Relaxed structures: TaSnPt2Se8

One point defect at a time was put into TaSnPt2Se8: Se vacancy (site 5 of 8); Ta-on-Pt antisite (site 1 of 2); Ta interstitial. The perfect cell has 24 atoms. Its lattice was held, and the atoms relaxed.

TaSnPt2Se8 (Pm), relaxed in rVV10 (our DFT code):
{"group": "Pm", "cell": {"a": 5.711, "b": 3.778, "c": 13.454, "beta": 91.02}, "sites": [["Pt", "1a", 0.0069, 0, 0.9988], ["Pt", "1b", 0.9817, 0.5, 0.7571], ["Se", "1a", 0.2344, 0, 0.6874], ["Se", "1a", 0.282, 0, 0.1559], ["Se", "1a", 0.7519, 0, 0.8407], ["Se", "1a", 0.7522, 0, 0.3116], ["Se", "1b", 0.2335, 0.5, 0.9158], ["Se", "1b", 0.2759, 0.5, 0.4025], ["Se", "1b", 0.7077, 0.5, 0.6022], ["Se", "1b", 0.7654, 0.5, 0.0774], ["Sn", "1a", 0.9742, 0, 0.5049], ["Ta", "1b", 0.0342, 0.5, 0.2457]]}

TaSnPt2Se8 (Pm), relaxed in rev-vdW-DF2 (CP2K):
{"group": "Pm", "cell": {"a": 5.781, "b": 3.737, "c": 13.181, "beta": 90.84}, "sites": [["Pt", "1a", 0.0062, 0, 0.002], ["Pt", "1b", 0.9815, 0.5, 0.7578], ["Se", "1a", 0.2313, 0, 0.688], ["Se", "1a", 0.2877, 0, 0.1573], ["Se", "1a", 0.7552, 0, 0.3108], ["Se", "1a", 0.7553, 0, 0.8424], ["Se", "1b", 0.2291, 0.5, 0.9176], ["Se", "1b", 0.2703, 0.5, 0.4017], ["Se", "1b", 0.7132, 0.5, 0.6021], ["Se", "1b", 0.7602, 0.5, 0.0774], ["Sn", "1a", 0.9784, 0, 0.5031], ["Ta", "1b", 0.0316, 0.5, 0.2398]]}

A neutral Se vacancy (site 5 of 8) in TaSnPt2Se8 (Pm), 24-atom cell, relaxed in r2SCAN+D3(BJ) (our DFT code):
23
Lattice="-5.8718 -3.6859 -0.0321 5.8718 -3.6859 0.0321 0.0767 3.6859 12.9401" pbc="T T T"
Se 1.298 -5.548 1.038
Se 1.298 -1.823 1.038
Se -1.674 -3.686 1.973
Se 4.269 -3.686 1.993
Ta -0.284 -5.48 3.215
Ta -0.284 -1.892 3.215
Se 1.415 0 4.057
Se 1.31 -3.686 4.183
Se 4.294 -1.979 5.282
Se -1.578 -1.706 5.25
Sn 0.331 0 6.51
Sn 0.084 -3.686 6.731
Se -4.094 -1.841 7.739
Se 1.778 -1.845 7.771
Se -1.144 0 8.773
Pt 0.276 -1.818 9.758
Pt 0.276 1.818 9.758
Se -4.407 0 10.804
Se 1.544 0 10.984
Se -1.221 -1.864 11.731
Se -1.221 1.864 11.731
Pt 0.025 0 12.917
Pt 5.906 0 12.917

A neutral Se vacancy (site 5 of 8) in TaSnPt2Se8 (Pm), 24-atom cell, relaxed in rVV10 (our DFT code):
23
Lattice="-5.711 -3.7784 -0.0522 5.711 -3.7784 0.0522 0.116 3.7784 13.4534" pbc="T T T"
Se 1.289 -5.687 1.079
Se 1.289 -1.869 1.079
Se -1.625 -3.778 2.027
Se 4.111 -3.778 2.082
Ta -0.291 -5.642 3.368
Ta -0.291 -1.915 3.368
Se 1.404 0 4.184
Se 1.324 -3.778 4.286
Se 4.075 -2.019 5.427
Se -1.636 -1.759 5.375
Sn 0.408 0 6.825
Sn 0.132 -3.778 6.92
Se -3.884 -1.856 8.087
Se 1.827 -1.922 8.139
Se -1.129 0 9.186
Pt 0.312 -1.865 10.175
Pt 0.312 1.865 10.175
Se -4.199 0 11.232
Se 1.622 0 11.427
Se -1.211 -1.92 12.203
Se -1.211 1.92 12.203
Pt 0.072 0 13.413
Pt 5.777 0 13.451

A neutral Ta-on-Pt antisite (site 1 of 2) in TaSnPt2Se8 (Pm), 24-atom cell, relaxed in r2SCAN+D3(BJ) (our DFT code):
24
Lattice="-5.8718 -3.6859 -0.0321 5.8718 -3.6859 0.0321 0.0767 3.6859 12.9401" pbc="T T T"
Pt -0.004 -3.686 0.065
Ta 0.054 0 0.32
Se 1.606 -5.476 0.997
Se 1.606 -1.896 0.997
Se -1.634 -3.686 2.07
Se 4.188 -3.686 2.205
Ta -0.053 -5.547 2.959
Ta -0.053 -1.825 2.959
Se 1.435 -3.686 4.1
Se 1.454 0 4.12
Se 4.399 -1.85 5.229
Se -1.473 -1.836 5.197
Sn 0.066 -3.686 6.447
Sn 0.041 0 6.489
Se -4.307 -1.844 7.7
Se 1.564 -1.842 7.732
Se -1.308 -3.686 8.836
Se -1.328 0 8.81
Pt 0.09 -1.843 9.784
Pt 0.09 1.843 9.784
Se -4.46 0 10.856
Se 1.398 0 10.879
Se -1.264 -1.827 11.903
Se -1.264 1.827 11.903

A neutral Ta-on-Pt antisite (site 1 of 2) in TaSnPt2Se8 (Pm), 24-atom cell, relaxed in rVV10 (our DFT code):
24
Lattice="-5.711 -3.7784 -0.0522 5.711 -3.7784 0.0522 0.116 3.7784 13.4534" pbc="T T T"
Ta 0.066 0 0.269
Se 1.481 -5.612 1.039
Se 1.481 -1.945 1.039
Se -1.52 -3.778 2.06
Se 4.043 -3.778 2.19
Ta -0.122 -5.689 3.29
Ta -0.122 -1.868 3.29
Se 1.441 -3.778 4.231
Se 1.482 0 4.206
Se -1.544 -1.894 5.315
Se 4.167 -1.885 5.367
Sn 0.171 -3.778 6.789
Sn 0.174 0 6.807
Se -4.013 -1.881 8.064
Se 1.698 -1.897 8.116
Se -1.304 -3.778 9.228
Se -1.296 0 9.214
Pt 0.145 -1.897 10.18
Pt 0.145 1.897 10.18
Se -4.228 0 11.279
Se 1.489 0 11.264
Se -1.266 -1.906 12.32
Se -1.266 1.906 12.32
Pt 0.088 0 13.384

A neutral Ta interstitial in TaSnPt2Se8 (Pm), 24-atom cell, relaxed in r2SCAN+D3(BJ) (our DFT code):
25
Lattice="-5.8718 -3.6859 -0.0321 5.8718 -3.6859 0.0321 0.0767 3.6859 12.9401" pbc="T T T"
Pt -0.023 -7.298 0.003
Se 1.449 -5.498 0.955
Se 1.449 -1.727 0.955
Se -1.584 -3.612 1.807
Se 4.053 -3.612 1.883
Ta -0.128 -5.756 2.957
Ta -0.128 -1.469 2.957
Se 1.174 -3.612 3.942
Se 1.635 0.074 4.1
Ta -1.527 -3.612 4.31
Se 4.278 -2.178 5.22
Se -1.594 -1.361 5.188
Sn 0.236 -3.612 6.601
Sn 0.396 0.074 6.595
Se -4.063 -1.695 7.72
Se 1.809 -1.843 7.752
Se -1.155 0.074 8.843
Se -1.203 -3.612 8.878
Pt 0.264 -1.779 9.782
Pt 0.264 1.927 9.782
Se 1.582 0.074 10.837
Se -4.337 0.074 10.893
Se -1.158 -1.748 11.801
Se -1.158 1.895 11.801
Pt 0.215 0.074 12.901

A neutral Ta interstitial in TaSnPt2Se8 (Pm), 24-atom cell, relaxed in rVV10 (our DFT code):
25
Lattice="-5.711 -3.7784 -0.0522 5.711 -3.7784 0.0522 0.116 3.7784 13.4534" pbc="T T T"
Pt -0.033 -7.481 0.005
Se 1.464 -5.626 0.959
Se 1.464 -1.779 0.959
Se -1.617 -3.703 1.917
Se 3.882 -3.703 1.977
Ta -0.08 -5.93 2.983
Ta -0.08 -1.475 2.983
Se 1.222 -3.703 3.977
Se 1.579 0.076 4.223
Ta -1.378 -3.703 4.47
Se 4.059 -2.199 5.342
Se -1.652 -1.428 5.29
Sn 0.388 0.076 6.919
Sn 0.284 -3.703 6.956
Se 1.886 -1.87 8.13
Se -3.825 -1.758 8.078
Se -1.194 -3.703 9.276
Se -1.164 0.076 9.274
Pt 0.302 -1.824 10.213
Pt 0.302 1.976 10.213
Se -4.106 0.076 11.328
Se 1.633 0.076 11.306
Se -1.157 -1.805 12.278
Se -1.157 1.956 12.278
Pt 0.209 0.076 13.411

A neutral Ta interstitial in TaSnPt2Se8 (Pm), 24-atom cell, relaxed in rev-vdW-DF2 (CP2K):
25
Lattice="-5.7807 -3.737 -0.0421 5.7807 -3.737 0.0421 0.0963 3.737 13.1805" pbc="T T T"
Pt -0.035 -7.399 0.034
Se 1.469 -5.565 0.956
Se 1.469 -1.76 0.956
Se -1.635 -3.662 1.835
Se 3.93 -3.662 1.935
Ta -0.124 -5.836 2.94
Ta -0.124 -1.488 2.94
Se 1.168 -3.662 3.925
Se 1.586 0.075 4.099
Ta -1.481 -3.662 4.357
Se 4.132 -2.194 5.226
Se -1.648 -1.393 5.184
Sn 0.256 -3.662 6.782
Sn 0.427 0.075 6.759
Se -3.889 -1.72 7.917
Se 1.892 -1.867 7.959
Se -1.201 -3.662 9.107
Se -1.152 0.075 9.078
Pt 0.304 -1.807 10.001
Pt 0.304 1.956 10.001
Se -4.193 0.075 11.125
Se 1.634 0.075 11.071
Se -1.158 -1.778 12.036
Se -1.158 1.928 12.036
Pt 0.214 0.075 13.148
